Hexagonal PdPtP from first principles

PdPtP was built from PdNiP (P-62m) by replacing Ni by Pt.

How was it computed?
PBEsol: plane-wave DFT (VASP), gave the structure
PET-OMat-S: machine-learned potential, relaxed for itself

Computing times, on virtual CPUs of a shared server
Method | k-points | One run
PBEsol (VASP) | 6×6×9 | 1.9 min on 1 CPU
TPSS (VASP) | 6×6×9 | 3 min on 4 CPUs
PET-OMat-S | n/a | under 1 s on 1 CPU
One run is the wall time to compute the 9-atom cell from scratch, at fixed geometry with those k-points, plus any analysis of its bands, orbitals and charges, which differs between methods.

A machine-learned potential finds that this structure, once disturbed, distorts and gains at least 38 meV per atom. The density of states is a broadened average over interpolated bands, and can be 20% or more from the value at the Fermi level itself. The formation energy's elemental references include orthorhombic P.

Where are the atoms?
data_PdPtP
_symmetry_space_group_name_H-M 'P-62m'
_symmetry_Int_Tables_number 189
_cell_length_a 6.353
_cell_length_b 6.353
_cell_length_c 3.725
_cell_angle_alpha 90
_cell_angle_beta 90
_cell_angle_gamma 120
loop_
_atom_site_label
_atom_site_fract_x
_atom_site_fract_y
_atom_site_fract_z
P1 0.3333 0.6667 0
P2 0 0 0.5
Pt1 0 0.724 0
Pd1 0 0.3817 0.5

What does the calculation predict?
Formation energy (eV/atom): PBEsol gives −0.396, PET-OMat-S gives −0.391
Volume per atom (Å³): PBEsol gives 14.47, PET-OMat-S gives 14.97
Density of states at E_F (states/eV per atom): PBEsol gives 0.57

It has no band gap in PBEsol.

What is known of its stability?
At 0 K, PET-OMat-S finds it unstable, with imaginary vibration at the zone centre (down to 65i cm⁻¹).